NbVSi2 (Pmmm)

This crystal was derived from TiVSi2 (Pmm2; itself made from TiSi by substitution) by replacing Ti by Nb.

We optimised the atoms and lattice with plane-wave PBE, keeping the symmetry. For comparison we relaxed it with the machine-learned potential PET-MAD-S 1.6.

Computing times, on virtual CPUs of a shared Intel Xeon (Granite Rapids) server
Method | k-points | One run
PBE | 11×10×9 | 28 s on 1 CPU
PET-MAD-S 1.6 | n/a | under 1 s on 1 CPU
One run is the wall time to compute the 4-atom cell from scratch, at fixed geometry with those k-points, plus any analysis of its bands, orbitals and charges, which differs between methods.

A machine-learned potential finds that this structure, once disturbed, distorts and gains at least 60 meV per atom. The density of states is a broadened average over interpolated bands, and can be 20% or more from the value at the Fermi level itself. The Fermi velocity is from interpolated bands, which at times puts it 10 to 20% too low.

Orthorhombic, Pmmm (No. 47), with a = 3.426 Å, b = 3.792 Å, c = 4.469 Å
Si 1g (0, 1/2, 1/2), 1f (1/2, 1/2, 0)
Nb 1a (0, 0, 0)
V 1d (1/2, 0, 1/2)

Formation energy (eV/atom): PBE gives −0.297, PET-MAD-S 1.6 gives −0.263
Volume per atom (Å³): PBE gives 14.51, PET-MAD-S 1.6 gives 14.42
Bulk modulus (GPa): PBE gives 165, PET-MAD-S 1.6 gives 155
Density of states at E_F (states/eV per atom): PBE gives 0.64
Shear modulus (GPa): PBE gives 77, PET-MAD-S 1.6 gives 67
Debye temperature from elasticity (K): PBE gives 499, PET-MAD-S 1.6 gives 466
Highest phonon at Γ (cm⁻¹): PBE gives 421, PET-MAD-S 1.6 gives 438
Mean Fermi velocity (10⁵ m/s): PBE gives 5.0

It has no band gap in PBE, and the states at the Fermi level are mainly V d and Nb d.

At 0 K, PBE finds it unstable, with imaginary vibration at the zone centre (down to 129i cm⁻¹).